Relaxed structures: CdZnSSe

Biaxial strain was applied to CdZnSSe in the (0001) plane. Positive strain is tensile. Indices refer to the conventional cell of the ordered crystal (P3m1). The atoms and the rest of the lattice relaxed, so that the only stress is the imposed one.

CdZnSSe (P3m1), -1% biaxial strain in the (0001) plane, relaxed in PBEsol (VASP):
{"group": "P3m1", "cell": {"a": 3.976, "c": 20.341}, "sites": [["Cd", "1a", 0, 0, 0.0117], ["Cd", "1a", 0, 0, 0.6414], ["Cd", "1c", "2/3", "1/3", 0.8267], ["S", "1a", 0, 0, 0.2216], ["S", "1a", 0, 0, 0.5183], ["S", "1c", "2/3", "1/3", 0.37], ["Se", "1a", 0, 0, 0.884], ["Se", "1c", "2/3", "1/3", 0.0688], ["Se", "1c", "2/3", "1/3", 0.699], ["Zn", "1a", 0, 0, 0.3359], ["Zn", "1c", "2/3", "1/3", 0.1883], ["Zn", "1c", "2/3", "1/3", 0.4843]]}

CdZnSSe (P3m1), -2% biaxial strain in the (0001) plane, relaxed in PBEsol (VASP):
{"group": "P3m1", "cell": {"a": 3.935, "c": 20.488}, "sites": [["Cd", "1a", 0, 0, 0.0111], ["Cd", "1a", 0, 0, 0.6406], ["Cd", "1c", "2/3", "1/3", 0.8259], ["S", "1a", 0, 0, 0.2222], ["S", "1a", 0, 0, 0.5186], ["S", "1c", "2/3", "1/3", 0.3705], ["Se", "1a", 0, 0, 0.8846], ["Se", "1c", "2/3", "1/3", 0.0695], ["Se", "1c", "2/3", "1/3", 0.6994], ["Zn", "1a", 0, 0, 0.3356], ["Zn", "1c", "2/3", "1/3", 0.1881], ["Zn", "1c", "2/3", "1/3", 0.4838]]}

CdZnSSe (P3m1), -3% biaxial strain in the (0001) plane, relaxed in PBEsol (VASP):
{"group": "P3m1", "cell": {"a": 3.895, "c": 20.632}, "sites": [["Cd", "1a", 0, 0, 0.0105], ["Cd", "1a", 0, 0, 0.6398], ["Cd", "1c", "2/3", "1/3", 0.8252], ["S", "1a", 0, 0, 0.2228], ["S", "1a", 0, 0, 0.519], ["S", "1c", "2/3", "1/3", 0.371], ["Se", "1a", 0, 0, 0.8852], ["Se", "1c", "2/3", "1/3", 0.0703], ["Se", "1c", "2/3", "1/3", 0.6999], ["Zn", "1a", 0, 0, 0.3352], ["Zn", "1c", "2/3", "1/3", 0.1878], ["Zn", "1c", "2/3", "1/3", 0.4833]]}

CdZnSSe (P3m1), -3% biaxial strain in the (0001) plane, other dimensions held, relaxed in PBEsol (VASP):
{"group": "P3m1", "cell": {"a": 3.895, "c": 20.195}, "sites": [["Cd", "1a", 0, 0, 0.0112], ["Cd", "1a", 0, 0, 0.6399], ["Cd", "1c", "2/3", "1/3", 0.8256], ["S", "1a", 0, 0, 0.2222], ["S", "1a", 0, 0, 0.5179], ["S", "1c", "2/3", "1/3", 0.3702], ["Se", "1a", 0, 0, 0.8848], ["Se", "1c", "2/3", "1/3", 0.0702], ["Se", "1c", "2/3", "1/3", 0.6993], ["Zn", "1a", 0, 0, 0.3359], ["Zn", "1c", "2/3", "1/3", 0.1889], ["Zn", "1c", "2/3", "1/3", 0.4838]]}
